Relaxed structures: C2As2F12N2Te4

Hydrostatic pressure was applied to C2As2F12N2Te4. The atoms and the lattice relaxed at each pressure.

C2As2F12N2Te4 (P21/c), relaxed in r2SCAN+D3(BJ):
{"group": "P2_1/c", "cell": {"a": 6.631, "b": 10.414, "c": 12.881, "beta": 114.17}, "sites": [["As", "4e", 0.3278, 0.5543, 0.2936], ["C", "4e", 0.0074, 0.0647, 0.0103], ["F", "4e", 0.0843, 0.6475, 0.2488], ["F", "4e", 0.1857, 0.0674, 0.8288], ["F", "4e", 0.2374, 0.0066, 0.6565], ["F", "4e", 0.4073, 0.6186, 0.4302], ["F", "4e", 0.4377, 0.5394, 0.6618], ["F", "4e", 0.4603, 0.68, 0.2599], ["N", "4e", 0.0194, 0.1739, 0.0277], ["Te", "4e", 0.2602, 0.5934, 0.8924], ["Te", "4e", 0.3483, 0.1561, 0.4426]]}

C2As2F12N2Te4 (P21/c), relaxed in rVV10:
{"group": "P2_1/c", "cell": {"a": 6.547, "b": 10.43, "c": 12.971, "beta": 113.47}, "sites": [["As", "4e", 0.334, 0.5529, 0.2932], ["C", "4e", 0.0076, 0.0648, 0.0103], ["F", "4e", 0.0882, 0.6532, 0.2503], ["F", "4e", 0.1782, 0.0698, 0.8263], ["F", "4e", 0.2378, 0.0059, 0.6531], ["F", "4e", 0.4166, 0.6151, 0.4328], ["F", "4e", 0.4303, 0.5477, 0.6645], ["F", "4e", 0.4793, 0.6793, 0.2614], ["N", "4e", 0.0208, 0.1748, 0.0278], ["Te", "4e", 0.2546, 0.5975, 0.8953], ["Te", "4e", 0.3406, 0.1575, 0.4411]]}

C2As2F12N2Te4 (P21/c), relaxed in r2SCAN+D4:
{"group": "P2_1/c", "cell": {"a": 6.648, "b": 10.422, "c": 12.906, "beta": 114.25}, "sites": [["As", "4e", 0.3272, 0.5546, 0.2934], ["C", "4e", 0.007, 0.0647, 0.0101], ["F", "4e", 0.0836, 0.6471, 0.2485], ["F", "4e", 0.1865, 0.0673, 0.8288], ["F", "4e", 0.237, 0.0066, 0.6566], ["F", "4e", 0.4066, 0.6191, 0.4298], ["F", "4e", 0.4381, 0.5384, 0.662], ["F", "4e", 0.4583, 0.6804, 0.2594], ["N", "4e", 0.0186, 0.1739, 0.027], ["Te", "4e", 0.2604, 0.5931, 0.8924], ["Te", "4e", 0.3487, 0.1561, 0.4429]]}

C2As2F12N2Te4 (P21/c), at 1 GPa, relaxed in r2SCAN+D3(BJ):
{"group": "P2_1/c", "cell": {"a": 6.428, "b": 10.26, "c": 12.679, "beta": 113.3}, "sites": [["As", "4e", 0.3342, 0.5521, 0.295], ["C", "4e", 0.0098, 0.0651, 0.0124], ["F", "4e", 0.0886, 0.6497, 0.2509], ["F", "4e", 0.1811, 0.07, 0.8285], ["F", "4e", 0.2431, 0.007, 0.6558], ["F", "4e", 0.4138, 0.6144, 0.4338], ["F", "4e", 0.4301, 0.5467, 0.6619], ["F", "4e", 0.4776, 0.6785, 0.2636], ["N", "4e", 0.0263, 0.1752, 0.0333], ["Te", "4e", 0.2569, 0.5953, 0.8924], ["Te", "4e", 0.3452, 0.1575, 0.4414]]}

C2As2F12N2Te4 (P21/c), at 1 GPa, relaxed in rVV10:
{"group": "P2_1/c", "cell": {"a": 6.354, "b": 10.292, "c": 12.804, "beta": 112.56}, "sites": [["As", "4e", 0.3397, 0.5509, 0.2946], ["C", "4e", 0.0099, 0.0652, 0.0123], ["F", "4e", 0.0912, 0.6548, 0.2515], ["F", "4e", 0.1734, 0.072, 0.8262], ["F", "4e", 0.2448, 0.007, 0.6532], ["F", "4e", 0.4203, 0.612, 0.4354], ["F", "4e", 0.423, 0.554, 0.6639], ["F", "4e", 0.4952, 0.6779, 0.2648], ["N", "4e", 0.0274, 0.1758, 0.0333], ["Te", "4e", 0.2514, 0.5988, 0.8953], ["Te", "4e", 0.3385, 0.159, 0.4401]]}

C2As2F12N2Te4 (P21/c), at 1 GPa, relaxed in r2SCAN+D4:
{"group": "P2_1/c", "cell": {"a": 6.436, "b": 10.271, "c": 12.701, "beta": 113.34}, "sites": [["As", "4e", 0.334, 0.5524, 0.295], ["C", "4e", 0.0095, 0.0651, 0.0121], ["F", "4e", 0.0884, 0.6497, 0.251], ["F", "4e", 0.1814, 0.0698, 0.8284], ["F", "4e", 0.243, 0.0066, 0.656], ["F", "4e", 0.4136, 0.6146, 0.4335], ["F", "4e", 0.4303, 0.5461, 0.662], ["F", "4e", 0.4769, 0.6788, 0.2636], ["N", "4e", 0.0253, 0.1752, 0.0325], ["Te", "4e", 0.2571, 0.5951, 0.8924], ["Te", "4e", 0.3456, 0.1575, 0.4414]]}

C2As2F12N2Te4 (P21/c), at 2 GPa, relaxed in r2SCAN+D3(BJ):
{"group": "P2_1/c", "cell": {"a": 6.247, "b": 10.144, "c": 12.591, "beta": 112.41}, "sites": [["As", "4e", 0.3386, 0.5508, 0.2961], ["C", "4e", 0.0116, 0.0654, 0.0135], ["F", "4e", 0.0904, 0.6515, 0.2524], ["F", "4e", 0.1759, 0.0716, 0.828], ["F", "4e", 0.2486, 0.0072, 0.6564], ["F", "4e", 0.4169, 0.6118, 0.4354], ["F", "4e", 0.424, 0.5519, 0.6619], ["F", "4e", 0.4913, 0.6777, 0.2667], ["N", "4e", 0.0313, 0.1762, 0.0366], ["Te", "4e", 0.2543, 0.5966, 0.893], ["Te", "4e", 0.3435, 0.1588, 0.4404]]}

C2As2F12N2Te4 (P21/c), at 2 GPa, relaxed in rVV10:
{"group": "P2_1/c", "cell": {"a": 6.192, "b": 10.184, "c": 12.712, "beta": 111.74}, "sites": [["As", "4e", 0.3436, 0.5498, 0.2954], ["C", "4e", 0.0113, 0.0654, 0.0135], ["F", "4e", 0.0921, 0.656, 0.2524], ["F", "4e", 0.169, 0.0735, 0.826], ["F", "4e", 0.2504, 0.0076, 0.6537], ["F", "4e", 0.4169, 0.5582, 0.6637], ["F", "4e", 0.4222, 0.61, 0.4367], ["F", "4e", 0.493, 0.1775, 0.2328], ["N", "4e", 0.0318, 0.1767, 0.0366], ["Te", "4e", 0.2488, 0.5997, 0.8957], ["Te", "4e", 0.3371, 0.1603, 0.4395]]}

C2As2F12N2Te4 (P21/c), at 2 GPa, relaxed in r2SCAN+D4:
{"group": "P2_1/c", "cell": {"a": 6.259, "b": 10.155, "c": 12.6, "beta": 112.49}, "sites": [["As", "4e", 0.3385, 0.5511, 0.296], ["C", "4e", 0.0112, 0.0655, 0.0133], ["F", "4e", 0.0903, 0.6515, 0.2524], ["F", "4e", 0.1767, 0.0714, 0.8281], ["F", "4e", 0.2483, 0.0069, 0.6564], ["F", "4e", 0.417, 0.612, 0.4353], ["F", "4e", 0.4241, 0.5512, 0.6619], ["F", "4e", 0.4904, 0.678, 0.2665], ["N", "4e", 0.0301, 0.1762, 0.0359], ["Te", "4e", 0.2544, 0.5965, 0.893], ["Te", "4e", 0.3436, 0.1587, 0.4405]]}

C2As2F12N2Te4 (P21/c), at 3 GPa, relaxed in r2SCAN+D3(BJ):
{"group": "P2_1/c", "cell": {"a": 6.081, "b": 10.041, "c": 12.564, "beta": 111.52}, "sites": [["As", "4e", 0.342, 0.5492, 0.2969], ["C", "4e", 0.0133, 0.0657, 0.0146], ["F", "4e", 0.091, 0.6525, 0.2533], ["F", "4e", 0.1703, 0.0732, 0.8277], ["F", "4e", 0.2541, 0.0086, 0.6576], ["F", "4e", 0.4183, 0.6097, 0.4359], ["F", "4e", 0.4185, 0.5567, 0.6617], ["F", "4e", 0.497, 0.1764, 0.2312], ["N", "4e", 0.0364, 0.1769, 0.0396], ["Te", "4e", 0.252, 0.5979, 0.8942], ["Te", "4e", 0.342, 0.1598, 0.4397]]}

C2As2F12N2Te4 (P21/c), at 3 GPa, relaxed in rVV10:
{"group": "P2_1/c", "cell": {"a": 6.045, "b": 10.09, "c": 12.67, "beta": 110.94}, "sites": [["As", "4e", 0.3466, 0.5489, 0.2961], ["C", "4e", 0.0126, 0.0657, 0.0143], ["F", "4e", 0.092, 0.6569, 0.2531], ["F", "4e", 0.1646, 0.0749, 0.8258], ["F", "4e", 0.2554, 0.0082, 0.6545], ["F", "4e", 0.4115, 0.5616, 0.6637], ["F", "4e", 0.4231, 0.6084, 0.4373], ["F", "4e", 0.4833, 0.1773, 0.231], ["N", "4e", 0.0359, 0.1775, 0.0389], ["Te", "4e", 0.2464, 0.6005, 0.8964], ["Te", "4e", 0.3363, 0.1614, 0.4389]]}

C2As2F12N2Te4 (P21/c), at 3 GPa, relaxed in r2SCAN+D4:
{"group": "P2_1/c", "cell": {"a": 6.104, "b": 10.057, "c": 12.552, "beta": 111.67}, "sites": [["As", "4e", 0.3418, 0.5498, 0.2968], ["C", "4e", 0.0128, 0.0657, 0.0143], ["F", "4e", 0.091, 0.6526, 0.2534], ["F", "4e", 0.1718, 0.0728, 0.8278], ["F", "4e", 0.2531, 0.0078, 0.6572], ["F", "4e", 0.4187, 0.6101, 0.4361], ["F", "4e", 0.4189, 0.5555, 0.6619], ["F", "4e", 0.4987, 0.1771, 0.2314], ["N", "4e", 0.0347, 0.1769, 0.0388], ["Te", "4e", 0.2521, 0.5976, 0.8939], ["Te", "4e", 0.342, 0.1597, 0.4399]]}

C2As2F12N2Te4 (P21/c), at 4 GPa, relaxed in r2SCAN+D3(BJ):
{"group": "P2_1/c", "cell": {"a": 5.947, "b": 9.96, "c": 12.53, "beta": 110.8}, "sites": [["As", "4e", 0.3445, 0.5485, 0.2974], ["C", "4e", 0.0143, 0.0659, 0.0151], ["F", "4e", 0.0907, 0.6536, 0.2542], ["F", "4e", 0.1662, 0.0742, 0.8273], ["F", "4e", 0.2577, 0.0088, 0.6582], ["F", "4e", 0.4138, 0.5596, 0.662], ["F", "4e", 0.4197, 0.6083, 0.4364], ["F", "4e", 0.4884, 0.1763, 0.2298], ["N", "4e", 0.0395, 0.1777, 0.0411], ["Te", "4e", 0.2497, 0.5987, 0.895], ["Te", "4e", 0.3407, 0.1607, 0.4393]]}

C2As2F12N2Te4 (P21/c), at 4 GPa, relaxed in rVV10:
{"group": "P2_1/c", "cell": {"a": 5.926, "b": 10.013, "c": 12.626, "beta": 110.3}, "sites": [["As", "4e", 0.3487, 0.5484, 0.2965], ["C", "4e", 0.0135, 0.0659, 0.0148], ["F", "4e", 0.0911, 0.6576, 0.2538], ["F", "4e", 0.1614, 0.076, 0.8255], ["F", "4e", 0.259, 0.0084, 0.655], ["F", "4e", 0.4067, 0.5636, 0.664], ["F", "4e", 0.4239, 0.6073, 0.4378], ["F", "4e", 0.4765, 0.1778, 0.2298], ["N", "4e", 0.039, 0.1782, 0.0404], ["Te", "4e", 0.2442, 0.6011, 0.8971], ["Te", "4e", 0.3357, 0.1624, 0.4384]]}

C2As2F12N2Te4 (P21/c), at 4 GPa, relaxed in r2SCAN+D4:
{"group": "P2_1/c", "cell": {"a": 5.968, "b": 9.972, "c": 12.52, "beta": 110.93}, "sites": [["As", "4e", 0.3443, 0.5489, 0.2974], ["C", "4e", 0.014, 0.0659, 0.015], ["F", "4e", 0.0907, 0.6536, 0.2542], ["F", "4e", 0.1674, 0.0739, 0.8274], ["F", "4e", 0.257, 0.0083, 0.6579], ["F", "4e", 0.4142, 0.5587, 0.6621], ["F", "4e", 0.4199, 0.6086, 0.4365], ["F", "4e", 0.49, 0.1768, 0.23], ["N", "4e", 0.0384, 0.1777, 0.0407], ["Te", "4e", 0.2499, 0.5985, 0.8948], ["Te", "4e", 0.3409, 0.1606, 0.4394]]}
